Relaxed structures: NbAu4

Films of NbAu4 were cut with (001) or (101) faces. Each has the bulk's composition, and bare surfaces. Indices refer to the conventional cell of the ordered crystal (I4/mmm). On the cubic axes of the simpler crystal in which Nb and Au aren't told apart, (001) is of the type {100} and (101) is of the type {551}. The in-plane lattice was held at the bulk's, and all atoms relaxed.

The (001) surface of NbAu4 (I4/mmm), 10.2 Å film, relaxed in r2SCAN:
5
Lattice="2.9208 0 0 0 2.9208 0 0 0 21.14" pbc="T T F"
Au 1.46 1.46 6.503
Au 0 0 8.572
Nb 1.46 1.46 10.57
Au 0 0 12.568
Au 1.46 1.46 14.637

The (001) surface of NbAu4 (I4/mmm), 10.2 Å film, relaxed in PBEsol:
5
Lattice="2.8877 0 0 0 2.8877 0 0 0 21.14" pbc="T T F"
Au 1.444 1.444 6.527
Au 0 0 8.579
Nb 1.444 1.444 10.57
Au 0 0 12.561
Au 1.444 1.444 14.613

The (101) surface of NbAu4 (I4/mmm), 8.6 Å film, relaxed in r2SCAN:
15
Lattice="2.9208 0 0 -1.4604 10.3716 0 0 0 21.0213" pbc="T T F"
Au 1.46 1.669 6.382
Au 1.46 5.893 7.126
Nb 1.46 10.209 7.834
Au 0 3.604 8.016
Au 0 7.935 8.453
Au 1.46 1.483 9.577
Au 1.46 5.427 9.888
Nb 1.46 9.557 10.511
Au 0 3.315 11.133
Au 0 7.259 11.444
Au 1.46 0.806 12.568
Au 1.46 5.137 13.005
Nb 1.46 8.904 13.188
Au 0 2.849 13.896
Au 0 7.073 14.639

The (101) surface of NbAu4 (I4/mmm), 8.6 Å film, relaxed in PBEsol:
15
Lattice="2.8877 0 0 -1.4438 10.3011 0 0 0 21.0213" pbc="T T F"
Au 1.444 1.672 6.478
Au 1.444 5.841 7.165
Nb 1.444 10.075 7.84
Au 0 3.594 8.077
Au 0 7.831 8.543
Au 1.444 1.454 9.538
Au 1.444 5.404 9.915
Nb 1.444 9.492 10.511
Au 0 3.278 11.106
Au 0 7.228 11.483
Au 1.444 0.851 12.478
Au 1.444 5.088 12.944
Nb 1.444 8.908 13.182
Au 0 2.841 13.856
Au 0 7.01 14.543
